HgMn2SSe2 (Imm2)

This crystal was derived from HgZn2SSe2 (Imm2; itself made from ZnSe by substitution) by replacing Zn by Mn.

The geometry is from PBE (VASP, 500 eV cutoff) under symmetry constraints. Values from the machine-learned potential MACE-MPA-0 follow a separate relaxation.

Computing times, on virtual CPUs of a shared server
Method | k-points | One run
PBE (VASP) | 10×10×10 | 5.6 min on 16 CPUs
MACE-MPA-0 | n/a | under 1 s on 1 CPU
One run is the wall time to compute the 6-atom cell from scratch, at fixed geometry with those k-points, plus any analysis of its bands, orbitals and charges, which differs between methods.

The density of states is a broadened average over interpolated bands, and can be 20% or more from the value at the Fermi level itself. The orbitals' densities at the program's own Fermi level add up to more than the PBE density of states. Two such values in three are over 10% too low, and some by half. The formation energy's elemental references include antiferromagnetic fcc Mn and the S8 molecule. The spins were started parallel, and another order may lie lower.

data_HgMn2SSe2
_symmetry_space_group_name_H-M 'Imm2'
_symmetry_Int_Tables_number 44
_cell_length_a 4.202
_cell_length_b 4.212
_cell_length_c 17.709
_cell_angle_alpha 90
_cell_angle_beta 90
_cell_angle_gamma 90
loop_
_atom_site_label
_atom_site_fract_x
_atom_site_fract_y
_atom_site_fract_z
S1 0 0.5 0.0936
Mn1 0 0 0.6632
Mn2 0 0 0.3297
Se1 0.5 0 0.247
Se2 0 0.5 0.4105
Hg1 0 0 0.006

Formation energy (eV/atom): PBE gives −0.330, MACE-MPA-0 gives −0.362
Spin moment per atom (μB): PBE gives 1.66
Volume per atom (Å³): PBE gives 26.12, MACE-MPA-0 gives 26.34
Bulk modulus (GPa): MACE-MPA-0 gives 40
Density of states at E_F (states/eV per atom): PBE gives 0.07

It has no band gap in PBE, and the states at the Fermi level are mainly Mn d and Se p.

At 0 K, MACE-MPA-0 finds no imaginary vibration in a supercell of 24 atoms.